Relaxed structures: InBi

In InBi, every In atom was replaced by Ga or Au. Each began in the structure of InBi, and the atoms and the lattice relaxed within its symmetry.

GaBi (P4/nmm), relaxed in PBEsol (VASP):
{"group": "P4/nmm", "origin": 2, "cell": {"a": 4.652, "c": 4.755}, "sites": [["Bi", "2c", 0.25, 0.25, 0.6247], ["Ga", "2a", 0.25, 0.75, 0]]}

AuBi (P4/mmm), unstable to distortion according to a learned potential, relaxed in PBEsol (VASP):
{"group": "P4/mmm", "cell": {"a": 3.599, "c": 3.541}, "sites": [["Au", "1a", 0, 0, 0], ["Bi", "1d", 0.5, 0.5, 0.5]]}

GaBi (P4/nmm), held on the lattice of InBi, relaxed in PBEsol (VASP):
{"group": "P4/nmm", "origin": 2, "cell": {"a": 4.884, "c": 4.91}, "sites": [["Bi", "2c", 0.25, 0.25, 0.6446], ["Ga", "2a", 0.25, 0.75, 0]]}
